Relaxed structures: LiMgPdSn

Films of LiMgPdSn with (110) faces were cut to different thicknesses. Each has the bulk's composition, and bare surfaces. The in-plane lattice was held at the bulk's, and all atoms relaxed.

LiMgPdSn (F-43m), relaxed in r2SCAN (VASP):
{"group": "F-43m", "cell": {"a": 6.456}, "sites": [["Li", "4c", 0.25, 0.25, 0.25], ["Mg", "4b", 0, 0, 0.5], ["Pd", "4d", 0.25, 0.25, 0.75], ["Sn", "4a", 0, 0, 0]]}

The (110) surface of LiMgPdSn (F-43m), 4.5 Å film, relaxed in r2SCAN (VASP):
8
Lattice="6.4566 0 0 0 4.5655 0 0 0 15.2722" pbc="T T F"
Li 4.695 0 6.052
Sn 3.137 2.283 6.544
Mg 0.179 2.283 6.595
Pd 1.674 0 6.707
Pd 4.902 2.283 8.566
Mg 3.408 0 8.677
Sn 6.365 0 8.728
Li 1.467 2.283 9.22

The (110) surface of LiMgPdSn (F-43m), 4.5 Å film, relaxed in PBEsol (GPAW):
8
Lattice="6.4303 0 0 0 4.5469 0 0 0 15.2722" pbc="T T F"
Li 4.683 0 6.078
Mg 0.168 2.273 6.556
Sn 3.12 2.273 6.562
Pd 1.674 0 6.707
Pd 4.889 2.273 8.566
Mg 3.383 0 8.716
Sn 6.335 0 8.711
Li 1.468 2.273 9.194

The (110) surface of LiMgPdSn (F-43m), 6.8 Å film, relaxed in r2SCAN (VASP):
12
Lattice="6.4566 0 0 0 4.5655 0 0 0 17.5444" pbc="T T F"
Li 4.617 0 5.891
Sn 3.18 2.283 6.421
Mg 0.087 2.283 6.547
Pd 1.716 0 6.72
Mg 3.385 0 8.772
Sn 6.388 0 8.772
Li 1.674 2.283 8.772
Pd 4.862 2.283 8.772
Pd 1.716 0 10.824
Mg 0.087 2.283 10.998
Sn 3.18 2.283 11.124
Li 4.617 0 11.653

The (110) surface of LiMgPdSn (F-43m), 6.8 Å film, relaxed in PBEsol (GPAW):
12
Lattice="6.4303 0 0 0 4.5469 0 0 0 17.5444" pbc="T T F"
Li 4.635 0 6.001
Sn 3.165 2.273 6.441
Mg 0.084 2.273 6.523
Pd 1.7 0 6.722
Mg 3.358 0 8.772
Sn 6.357 0 8.772
Li 1.643 2.273 8.772
Pd 4.84 2.273 8.772
Pd 1.7 0 10.822
Mg 0.084 2.273 11.021
Sn 3.165 2.273 11.104
Li 4.635 0 11.543

The (110) surface of LiMgPdSn (F-43m), 9.1 Å film, relaxed in r2SCAN (VASP):
16
Lattice="6.4566 0 0 0 4.5655 0 0 0 19.8166" pbc="T T F"
Li 4.483 0 5.466
Sn 3.266 2.283 6.446
Mg 0.003 2.283 6.54
Pd 1.716 0 6.671
Sn 6.409 0 8.635
Mg 3.385 0 8.654
Li 1.696 2.283 8.8
Pd 4.867 2.283 8.959
Pd 1.639 0 10.857
Li 4.924 0 11.017
Mg 0.157 2.283 11.162
Sn 3.18 2.283 11.182
Pd 4.944 2.283 13.145
Mg 3.232 0 13.277
Sn 0.038 0 13.371
Li 1.255 2.283 14.351

The (110) surface of LiMgPdSn (F-43m), 9.1 Å film, relaxed in PBEsol (GPAW):
16
Lattice="6.4303 0 0 0 4.5469 0 0 0 19.8166" pbc="T T F"
Li 4.504 0 5.523
Mg 0.008 2.273 6.533
Sn 3.247 2.273 6.467
Pd 1.705 0 6.673
Sn 6.377 0 8.635
Mg 3.36 0 8.668
Li 1.679 2.273 8.811
Pd 4.842 2.273 8.96
Pd 1.627 0 10.857
Li 4.894 0 11.005
Mg 0.145 2.273 11.149
Sn 3.161 2.273 11.182
Pd 4.92 2.273 13.143
Sn 0.032 0 13.35
Mg 3.223 0 13.284
Li 1.289 2.273 14.293
